Relaxed structures: IrCu7

A uniaxial stress strained IrCu7 along [110]. Positive strain is tensile. The atoms and the rest of the lattice relaxed, so that the only stress is the imposed one.

IrCu7 (P4/mmm), -1.5% uniaxial strain along [110], relaxed in PBEsol (GPAW):
{"group": "Cmmm", "cell": {"a": 5.056, "b": 5.122, "c": 7.282}, "sites": [["Cu", "2b", 0, 0.5, 0], ["Cu", "2c", 0, 0.5, 0.5], ["Cu", "2d", 0, 0, 0.5], ["Cu", "8m", 0.25, 0.25, 0.2564], ["Ir", "2a", 0, 0, 0]]}

IrCu7 (P4/mmm), -0.75% uniaxial strain along [110], relaxed in PBEsol (GPAW):
{"group": "Cmmm", "cell": {"a": 5.095, "b": 5.127, "c": 7.237}, "sites": [["Cu", "2b", 0, 0.5, 0], ["Cu", "2c", 0, 0.5, 0.5], ["Cu", "2d", 0, 0, 0.5], ["Cu", "8m", 0.25, 0.25, 0.2564], ["Ir", "2a", 0, 0, 0]]}

IrCu7 (P4/mmm), +0.75% uniaxial strain along [110], relaxed in PBEsol (GPAW):
{"group": "Cmmm", "cell": {"a": 5.14, "b": 5.172, "c": 7.142}, "sites": [["Cu", "2b", 0, 0.5, 0], ["Cu", "2c", 0, 0.5, 0.5], ["Cu", "2d", 0, 0, 0.5], ["Cu", "8m", 0.25, 0.25, 0.2565], ["Ir", "2a", 0, 0, 0]]}

IrCu7 (P4/mmm), +1.5% uniaxial strain along [110], relaxed in PBEsol (GPAW):
{"group": "Cmmm", "cell": {"a": 5.148, "b": 5.21, "c": 7.092}, "sites": [["Cu", "2b", 0, 0.5, 0], ["Cu", "2c", 0, 0.5, 0.5], ["Cu", "2d", 0, 0, 0.5], ["Cu", "8m", 0.25, 0.25, 0.2566], ["Ir", "2a", 0, 0, 0]]}

IrCu7 (P4/mmm), +1.5% uniaxial strain along [110], other dimensions held, relaxed in PBEsol (GPAW):
{"group": "Cmmm", "cell": {"a": 5.133, "b": 5.21, "c": 7.19}, "sites": [["Cu", "2b", 0, 0.5, 0], ["Cu", "2c", 0, 0.5, 0.5], ["Cu", "2d", 0, 0, 0.5], ["Cu", "8m", 0.25, 0.25, 0.2561], ["Ir", "2a", 0, 0, 0]]}
